Relaxed structures: GaAlAsSb

One point defect at a time was put into GaAlAsSb: Al vacancy (next to 4 As); Sb-on-Al antisite (next to 4 As); Cu interstitial. The perfect cell has 32 atoms. Its lattice was held, and the atoms relaxed.

GaAlAsSb (P-4m2), relaxed in r2SCAN+rVV10:
{"group": "P-4m2", "cell": {"a": 4.176, "c": 11.748}, "sites": [["Al", "1b", 0.5, 0.5, 0], ["Al", "1c", 0.5, 0.5, 0.5], ["As", "2g", 0, 0.5, 0.1143], ["Ga", "2e", 0, 0, 0.2307], ["Sb", "2g", 0, 0.5, 0.6356]]}

A neutral Al vacancy (next to 4 As) in GaAlAsSb (P-4m2), 32-atom cell, relaxed in r2SCAN:
{"group": "I-4m2", "cell": {"a": 8.38, "c": 23.582}, "sites": [["Al", "2b", 0, 0, 0.5], ["Al", "2c", 0, 0.5, 0.25], ["Al", "2d", 0, 0.5, 0.75], ["Al", "4e", 0, 0, 0.2497], ["Al", "4f", 0, 0.5, 0.5006], ["As", "8i", 0, 0.2469, 0.9467], ["As", "8i", 0, 0.2498, 0.4426], ["Ga", "16j", 0.2439, 0.2494, 0.8876], ["Sb", "8i", 0, 0.2501, 0.1815], ["Sb", "8i", 0, 0.2505, 0.6817]]}

A neutral Al vacancy (next to 4 As) in GaAlAsSb (P-4m2), 32-atom cell, relaxed in PBEsol:
{"group": "I-4m2", "cell": {"a": 8.37, "c": 23.482}, "sites": [["Al", "2a", 0, 0, 0], ["Al", "2b", 0, 0, 0.5], ["Al", "2c", 0, 0.5, 0.25], ["Al", "4e", 0, 0, 0.2527], ["Al", "4f", 0, 0.5, 0.0009], ["As", "8i", 0, 0.2487, 0.1928], ["As", "8i", 0, 0.2646, 0.7003], ["Ga", "16j", 0.2412, 0.2511, 0.6393], ["Sb", "8i", 0, 0.2483, 0.4306], ["Sb", "8i", 0, 0.2507, 0.9313]]}

A neutral Sb-on-Al antisite (next to 4 As) in GaAlAsSb (P-4m2), 32-atom cell, relaxed in r2SCAN:
{"group": "I-4m2", "cell": {"a": 8.38, "c": 23.582}, "sites": [["Al", "2a", 0, 0, 0], ["Al", "2b", 0, 0, 0.5], ["Al", "2c", 0, 0.5, 0.25], ["Al", "4e", 0, 0, 0.2478], ["Al", "4f", 0, 0.5, 0.5032], ["As", "8i", 0, 0.2258, 0.6874], ["As", "8i", 0, 0.252, 0.1928], ["Ga", "16j", 0.2447, 0.2541, 0.1331], ["Sb", "2d", 0, 0.5, 0.75], ["Sb", "8i", 0, 0.2481, 0.9311], ["Sb", "8i", 0, 0.2535, 0.4349]]}

A neutral Sb-on-Al antisite (next to 4 As) in GaAlAsSb (P-4m2), 32-atom cell, relaxed in PBEsol:
{"group": "I-4m2", "cell": {"a": 8.37, "c": 23.482}, "sites": [["Al", "2b", 0, 0, 0.5], ["Al", "2c", 0, 0.5, 0.25], ["Al", "2d", 0, 0.5, 0.75], ["Al", "4e", 0, 0, 0.247], ["Al", "4f", 0, 0.5, 0.0026], ["As", "8i", 0, 0.2478, 0.4427], ["As", "8i", 0, 0.2736, 0.9373], ["Ga", "16j", 0.2447, 0.2463, 0.3832], ["Sb", "2a", 0, 0, 0], ["Sb", "8i", 0, 0.2469, 0.6847], ["Sb", "8i", 0, 0.2519, 0.1811]]}

A neutral Cu interstitial in GaAlAsSb (P-4m2), 32-atom cell, relaxed in r2SCAN:
{"group": "I-4m2", "cell": {"a": 8.38, "c": 23.582}, "sites": [["Al", "8g", 0.2488, 0.2488, 0.5], ["Al", "8h", 0.2475, 0.2525, 0.25], ["As", "8i", 0, 0.2449, 0.8053], ["As", "8i", 0, 0.2525, 0.3077], ["Cu", "2b", 0, 0, 0.5], ["Ga", "4e", 0, 0, 0.1342], ["Ga", "4e", 0, 0, 0.3645], ["Ga", "4f", 0, 0.5, 0.1339], ["Ga", "4f", 0, 0.5, 0.6406], ["Sb", "8i", 0, 0.2507, 0.0673], ["Sb", "8i", 0, 0.2554, 0.5692]]}

A neutral Cu interstitial in GaAlAsSb (P-4m2), 32-atom cell, relaxed in PBEsol:
{"group": "I-4m2", "cell": {"a": 8.37, "c": 23.482}, "sites": [["Al", "8g", 0.2482, 0.2482, 0.5], ["Al", "8h", 0.2474, 0.2526, 0.25], ["As", "8i", 0, 0.2443, 0.8054], ["As", "8i", 0, 0.2524, 0.3079], ["Cu", "2b", 0, 0, 0.5], ["Ga", "4e", 0, 0, 0.1338], ["Ga", "4e", 0, 0, 0.3647], ["Ga", "4f", 0, 0.5, 0.134], ["Ga", "4f", 0, 0.5, 0.6411], ["Sb", "8i", 0, 0.2512, 0.0672], ["Sb", "8i", 0, 0.2558, 0.5694]]}

A neutral Cu interstitial in GaAlAsSb (P-4m2), 32-atom cell, relaxed in r2SCAN+rVV10:
{"group": "I-4m2", "cell": {"a": 8.353, "c": 23.497}, "sites": [["Al", "8g", 0.2487, 0.2487, 0.5], ["Al", "8h", 0.2474, 0.2526, 0.25], ["As", "8i", 0, 0.2446, 0.8053], ["As", "8i", 0, 0.2525, 0.3078], ["Cu", "2b", 0, 0, 0.5], ["Ga", "4e", 0, 0, 0.1342], ["Ga", "4e", 0, 0, 0.3646], ["Ga", "4f", 0, 0.5, 0.1339], ["Ga", "4f", 0, 0.5, 0.6409], ["Sb", "8i", 0, 0.2506, 0.0673], ["Sb", "8i", 0, 0.2559, 0.5694]]}
